Relaxed structures: InAlNSb

Superlattices of InAlNSb and InAlPSb were built with (0001) interfaces. Each has n planes of N and then n of P, and n was varied. Indices refer to the conventional cell of the ordered crystal (P3m1). Each stands free: its atoms and lattice relaxed, so the two kinds of layer share one in-plane lattice. The two pure crystals are given unstrained, in the same structure.

In2Al2PNSb2 (P3m1), 2 + 2 superlattice, relaxed in PBEsol (VASP):
{"group": "P3m1", "cell": {"a": 4.09, "c": 26.956}, "sites": [["Al", "1a", 0, 0, 0.2596], ["Al", "1a", 0, 0, 0.5279], ["Al", "1a", 0, 0, 0.7641], ["Al", "1a", 0, 0, 0.9954], ["In", "1b", "1/3", "2/3", 0.1163], ["In", "1b", "1/3", "2/3", 0.3807], ["In", "1b", "1/3", "2/3", 0.6152], ["In", "1b", "1/3", "2/3", 0.8507], ["N", "1a", 0, 0, 0.5969], ["N", "1a", 0, 0, 0.833], ["P", "1a", 0, 0, 0.0832], ["P", "1a", 0, 0, 0.3472], ["Sb", "1b", "1/3", "2/3", 0.2202], ["Sb", "1b", "1/3", "2/3", 0.4844], ["Sb", "1b", "1/3", "2/3", 0.7205], ["Sb", "1b", "1/3", "2/3", 0.9557]]}
